Relaxed structures: FeSi

The crystal structure of FeSi was changed from P213 to NiAs type or CsCl type. The composition was held, and the atoms and the lattice relaxed within each structure's symmetry.

FeSi (P213), relaxed in LAK (VASP):
{"group": "P2_13", "cell": {"a": 4.436}, "sites": [["Fe", "4a", 0.1374, 0.1374, 0.1374], ["Si", "4a", 0.1584, 0.3416, 0.6584]]}

FeSi (Pm-3m), relaxed in PBEsol (GPAW):
{"group": "Pm-3m", "cell": {"a": 2.745}, "sites": [["Fe", "1a", 0, 0, 0], ["Si", "1b", 0.5, 0.5, 0.5]]}

FeSi (Pm-3m), relaxed in PBE (Quantum ESPRESSO):
{"group": "Pm-3m", "cell": {"a": 2.758}, "sites": [["Fe", "1a", 0, 0, 0], ["Si", "1b", 0.5, 0.5, 0.5]]}
